Computed properties of CuAgPdSn (Pm)

CuAgPdSn was modelled from Ag2PdSn (Pmn21; itself made from Ag3Sn by substitution) by making a 1 + 1 superlattice of Ag and Cu (100) planes (on the ordered crystal's own axes).

The geometry is from PBEsol (GPAW, 550 eV cutoff) under symmetry constraints. Values from the machine-learned potential PET-OMat-S follow a separate relaxation.

Computing times, on virtual CPUs of a shared server
Method | k-points | One run
PBEsol (GPAW) | 9×8×7 | 3.1 min on 8 CPUs
r2SCAN (VASP) | 9×8×7 | not given
PET-OMat-S | n/a | under 1 s on 1 CPU
One run is the wall time to compute the 8-atom cell from scratch, at fixed geometry with those k-points, plus any analysis of its bands, orbitals and charges, which differs between methods.

The density of states is a broadened average over interpolated bands, and can be 20% or more from the value at the Fermi level itself. The k-mesh alone can make changes of about 3% in the density of states, so its trend here is hardly resolved.

The crystal is monoclinic (Pm). Its primitive cell in extended XYZ format, in Å:
8
Lattice="0 0 4.5245 4.8127 0.0055 0 0.0066 5.8368 0" pbc="T T T"
Pd 0.898 1.368 2.262
Pd 3.969 4.428 0
Cu 3.297 5.815 2.262
Cu 0.797 4.448 2.262
Ag 1.501 2.95 0
Ag 3.941 1.434 0
Sn 1.554 5.779 0
Sn 3.328 2.983 2.262

At 0 K, PET-OMat-S finds a vibration that is very soft or unstable.

Formation energy (eV/atom): PBEsol gives −0.201, PET-OMat-S gives −0.174
Volume per atom (Å³): PBEsol gives 15.89, PET-OMat-S gives 16.71
Bulk modulus (GPa): PET-OMat-S gives 107
Density of states within 0.4 eV of E_F (states/eV per atom): PBEsol gives 0.35

It has no band gap in PBEsol.